Computed properties of TaNbP8 (P4/mmm)

TaNbP8 was modelled from TaTe4 (P4/mcc) by replacing 50% of the Ta by Nb in an ordered pattern, then replacing Te by P.

How was it computed?
We optimised the atoms and lattice with plane-wave PBEsol in GPAW, keeping the symmetry. For comparison we relaxed it with the machine-learned potential PET-OMat-S.

Computing times, on virtual CPUs of a shared server
Method | k-points | One run
PBEsol (GPAW) | 6×6×6 | 2.6 min on 2 CPUs
r2SCAN (VASP) | 6×6×6 | not given
PET-OMat-S | n/a | under 1 s on 1 CPU
One run is the wall time to compute the 10-atom cell from scratch, at fixed geometry with those k-points, plus any analysis of its bands, orbitals and charges, which differs between methods.

The density of states is a broadened average over interpolated bands, and can be 20% or more from the value at the Fermi level itself. The formation energy's elemental references include orthorhombic P.

What does the calculation predict?
Property | Method and value
Formation energy (eV/atom) | PBEsol gives −0.321, PET-OMat-S gives −0.215
Volume per atom (Å³) | PBEsol gives 16.31, PET-OMat-S gives 17.01
Bulk modulus (GPa) | PET-OMat-S gives 107
Density of states at E_F (states/eV per atom) | PBEsol gives 0.34

It has no band gap in PBEsol, and the states at the Fermi level are mainly P p, Nb d and Ta d.

What is known of its stability?
At 0 K, PET-OMat-S finds no imaginary vibration in a supercell of 80 atoms.

Where are the atoms?
data_TaNbP8
_symmetry_space_group_name_H-M 'P4/mmm'
_symmetry_Int_Tables_number 123
_cell_length_a 5.079
_cell_length_b 5.079
_cell_length_c 6.322
_cell_angle_alpha 90
_cell_angle_beta 90
_cell_angle_gamma 90
loop_
_atom_site_label
_atom_site_fract_x
_atom_site_fract_y
_atom_site_fract_z
P1 0.2808 0.2808 0.2499
Nb1 0 0 0
Ta1 0 0 0.5